Tetragonal Hf8Cr from first principles

This crystal was modelled from V8Cr (I4/mmm) by replacing V by Hf.

How was it computed?
The geometry is from PBEsol (our DFT code, 420 eV cutoff) under symmetry constraints. Single-point runs followed with the hybrid HSE06 (our DFT code) and MS1 (VASP). Values from the machine-learned potential PET-OMat-S follow a separate relaxation.

Computing times, on virtual CPUs of a shared AMD EPYC server
Method | k-points | One run
PBEsol (our DFT code) | 10×10×10 | 2.4 min on 1 CPU
MS1 (VASP) | 10×10×10 | not given
r2SCAN (GPAW) | 10×10×10 | not given
HSE06 (our DFT code) | 10×10×10 | 2.8 min on 16 CPUs
HSEsol (our DFT code) | 10×10×10 | 3.3 min on 16 CPUs
PET-OMat-S | n/a | under 1 s on 1 CPU
PBEsol+DMFT (w2dynamics) | 12×12×12 | not given
One run is the wall time to compute the 9-atom cell from scratch, at fixed geometry with those k-points, plus any analysis of its bands, orbitals and charges, which differs between methods. DMFT's k-points and times are for primitive cells, which can have fewer atoms, and one run covers its bands and all the iterations of its loop.

A machine-learned potential finds that this structure, once disturbed, distorts and gains at least 60 meV per atom. The properties listed below are for a state with no moment on Cr. HSE06 tends to make a metal's bands too wide and its moments too large, so a GGA is often nearer to measurement. MS1 is a meta-GGA “made simple”, with one fitted parameter. The density of states is a broadened average over interpolated bands, and can be 20% or more from the value at the Fermi level itself.

Where are the atoms?
data_Hf8Cr
_symmetry_space_group_name_H-M 'I4/mmm'
_symmetry_Int_Tables_number 139
_cell_length_a 10.6
_cell_length_b 10.6
_cell_length_c 3.246
_cell_angle_alpha 90
_cell_angle_beta 90
_cell_angle_gamma 90
loop_
_atom_site_label
_atom_site_fract_x
_atom_site_fract_y
_atom_site_fract_z
Hf1 0.3509 0.3509 0
Hf2 0 0.3339 0
Cr1 0 0 0

What does the calculation predict?
Property | Method and value
Formation energy (eV/atom) | PBEsol gives 0.175, PET-OMat-S gives 0.177
Volume per atom (Å³) | PBEsol gives 20.26, PET-OMat-S gives 21.21
Density of states at E_F (states/eV per atom) | PBEsol gives 1.50, HSE06 gives 1.07, MS1 gives 1.38
Highest phonon at Γ (cm⁻¹) | PBEsol gives 188, PET-OMat-S gives 180

It has no band gap in PBEsol, and the states at the Fermi level are mainly Hf d. It has none in HSE06 or HSEsol either. Dynamical mean-field theory (PBEsol+DMFT in w2dynamics; U = 4.5 eV and J = 0.7 eV on Cr d) describes the paramagnet at 600 K. Such results depend on U and J. The paramagnet is a Fermi liquid. It has a mass enhancement of 1.2 and unscreened d moments of up to 0.8 μB.

What is known of its stability?
At 0 K, PBEsol finds it unstable against strain. In PBEsol it is unstable against its elements.